Computed properties of Li2HgPbO4 (I-42m)

Li2HgPbO4 was modelled from Li2CdPbO4 (I-42m) by replacing Cd by Hg.

Method
HSE06: hybrid DFT (VASP), gave the structure
G0W0@HSE06: many-body GW (VASP), at the HSE06 geometry
r2SCAN: meta-GGA DFT (VASP), relaxed for itself
SevenNet-0: machine-learned potential, relaxed for itself

Computing times, on virtual CPUs of a shared Intel Xeon server
Method | k-points | One run
HSE06 (VASP) | 3×3×3 | not given
r2SCAN (VASP) | 7×7×7 | not given
r2SCAN+D3(BJ) (GPAW) | 7×7×7 | 6.7 min on 2 CPUs
TASK (VASP) | 7×7×7 | not given
r2SCANh (VASP) | 4×4×4 | not given
G0W0@HSE06 (VASP) | 3×3×3 | not given
evGW@r2SCAN (VASP) | 3×3×3 | not given
SevenNet-0 | n/a | under 1 s on 1 CPU
One run is the wall time to compute the 8-atom cell from scratch, at fixed geometry with those k-points, plus any analysis of its bands, orbitals and charges, which differs between methods. Semilocal runs correct the energies, forces and stresses of HSE06 (VASP) for a coarse k-mesh, and a single run's time leaves them out.

The G0W0@HSE06 gap is rough, as its basis and k-mesh aren't fully converged. Spin-orbit coupling is left out of the properties listed below, though the crystal holds Hg and Pb. The HSE06 k-mesh is coarse, which can put its gap about 0.05 eV off.

Properties
Band gap (eV): HSE06 gives 1.63, G0W0@HSE06 gives 1.98, r2SCAN gives 0.51
Formation energy (eV/atom): HSE06 gives −1.118, r2SCAN gives −1.258, SevenNet-0 gives −1.147
Volume per atom (Å³): HSE06 gives 13.46, r2SCAN gives 13.15, SevenNet-0 gives 14.40
Bulk modulus (GPa): SevenNet-0 gives 56
Harmonic-mean electron mass (m_e): r2SCAN gives 0.211
Harmonic-mean hole mass (m_e): r2SCAN gives 3.95

In HSE06 the gap is indirect; the conduction edge is mainly O p and Hg s. evGW@r2SCAN tends to overestimate gaps. The self-consistent evGW@r2SCAN in the program VASP gives a band gap of 1.69 eV.

Stability
At 0 K, PBEsol in the program VASP finds a vibration that is very soft or unstable, though local-orbital PBEsol in the program SIESTA finds no imaginary vibration at the zone centre.

Structure
Tetragonal, I-42m (No. 121), with a = 5.073 Å, c = 8.365 Å
Li 4d (0, 1/2, 1/4)
O 8i (0.266, 0.266, 0.357)
Hg 2b (0, 0, 1/2)
Pb 2a (0, 0, 0)

Li has 4 O at 2.01 Å; Hg has 4 O at 2.25 Å; Pb has 4 O at 2.06 Å.